Crystal record: HfZrS2TeSe (C2)

This crystal was derived from HfSnS2Se2 (C2; itself made from SnS2 by substitution) by replacing Sn by Zr, then rearranging the S and Se atoms into a pattern of space group C2, then replacing 50% of the Se by Te in an ordered pattern.

Method
The geometry is from PBEsol (VASP, 450 eV cutoff) under symmetry constraints. Single-point runs followed with the hybrid HSE06 (VASP) and rSCAN (GPAW).

Computing times, on virtual CPUs of a shared server
Method | k-points | One run
PBEsol (VASP) | 4×4×3 | not given
rSCAN (GPAW) | 4×4×3 | 14 min on 8 CPUs
HSE06 (VASP) | 2×2×2 | not given
One run is the wall time to compute the 12-atom cell from scratch, at fixed geometry with those k-points, plus any analysis of its bands, orbitals and charges, which differs between methods.

Spin-orbit coupling is left out of the properties listed below, though the crystal holds Te. The formation energy's elemental references include the S8 molecule.

Structure
{"space_group": "C2 (No. 5)", "abc_angstrom": [8.318, 10.669, 8.585], "angles": [90, 90.23, 90], "sites": [["S", "4c", 0.4952, 0.1197, 0.2694], ["Te", "4c", 0.0183, 0.1202, 0.7286], ["S", "4c", 0.24, 0.3739, 0.4931], ["Se", "4c", 0.2533, 0.8646, 0.0033], ["Zr", "4c", 0.2629, 0.2532, 0.2582], ["Hf", "2a", 0, 0.989, 0], ["Hf", "2b", 0, 0.4962, 0.5]]}

Properties
Property | Method and value
Band gap (eV) | PBEsol gives 1.17, HSE06 gives 1.86, rSCAN gives 1.41
Formation energy (eV/atom) | PBEsol gives −0.931
Volume per atom (Å³) | PBEsol gives 31.75
Harmonic-mean electron mass (m_e) | PBEsol gives 1.254, rSCAN gives 1.224

In PBEsol the gap is indirect; the valence edge is mainly Te p; the conduction edge is mainly Zr d and Hf d. Local-orbital LDA in the program SIESTA has no result, as its relaxation didn't settle in 14 steps. The machine-learned potential PET-OMAD-S has no result, as its cell changes shape by over a third as it relaxes.